Trigonal Dy6NiSi2Se14 from first principles

The starting structure is that of La6CoSi2S14 (P3), with La replaced by Dy, Co replaced by Ni, and S replaced by Se.

VASP relaxed the atoms and the lattice in PBE, with PBE PAW potentials (Si, Ni_pv, Se, Dy_3), a 520 eV cutoff, Gaussian smearing of 0.05 eV and 3×3×4 k-points along the computed cell's own vectors. The spins are collinear and spin–orbit coupling is left out, so no moment has an orbital part. An atom's moment is the part within a sphere round it, so the atoms' moments needn't add up to the cell's. In a test, such moments on V to Ni lay typically 0.2 to 0.4 μB from measured ordered moments.

Computing times, on virtual CPUs of a shared Intel Xeon server
Method | k-points | Work | Runs | Total CPU time
PBE (VASP) | 3×3×4 | 1 cell of 23 atoms, relaxed | 3 | 79 min
A total includes any relaxation, mostly from another method's geometry, and further runs for band edges, spin states, other properties or references, whose cells and meshes can differ.

The 4f electrons of Dy are frozen in the core, as in Dy³⁺, so no computed moment includes theirs. By Hund's rules the free ion has 10 μB, from spin and orbit together, and a crystal's field can lower that. The PBE formation energy is against the pure elements, each relaxed by the same method. It includes the fitted corrections of Wang et al. (2021) that the Materials Project uses: −0.472 eV for each Se. In a test on known compounds, such values lay typically 0.05 eV per atom from measured enthalpies, and over 0.18 in one case of ten. It doesn't show whether the crystal is stable against other compounds.

Net spin moment of the 23-atom cell, without the 4f electrons of Dy: PBE gives 2.00 μB
Formation energy: PBE gives −1.623 eV/atom
Volume: PBE gives 23.86 Å³ per atom

In PBE the state given has parallel spins, and a gap at the computed k-points. Its spins started with sizes of 3 μB on Ni. The crystal was relaxed from a start with parallel spins. No other order was tried, so the true one is left open. The relaxation kept the symmetry of the atoms and their starting spins. Any distortions of under 0.02 Å were then averaged out.

The crystal is trigonal, P3 (No. 143), with a = 10.222 Å, c = 6.064 Å. These and the sites are of the conventional cell, and the computed one has 23 atoms.

Element | Site | Position | Spin moment in PBE, without the 4f electrons of Dy (μB)
Si | 1b | 1/3, 2/3, 0.8372 | 0.00
Si | 1c | 2/3, 1/3, 0.3437 | 0.00
Ni | 1a | 0, 0, 0.4481 | 1.17
Se | 1b | 1/3, 2/3, 0.4621 | 0.01
Se | 1c | 2/3, 1/3, 0.9680 | 0.01
Se | 3d | 0.0977, 0.5199, 0.9902 | 0.01
Se | 3d | 0.5761, 0.0976, 0.4972 | 0.00
Se | 3d | 0.1459, 0.2425, 0.6934 | 0.07
Se | 3d | 0.2495, 0.0959, 0.2209 | 0.06
Dy | 3d | 0.2203, 0.3567, 0.2570 | 0.01
Dy | 3d | 0.3560, 0.1375, 0.7537 | 0.02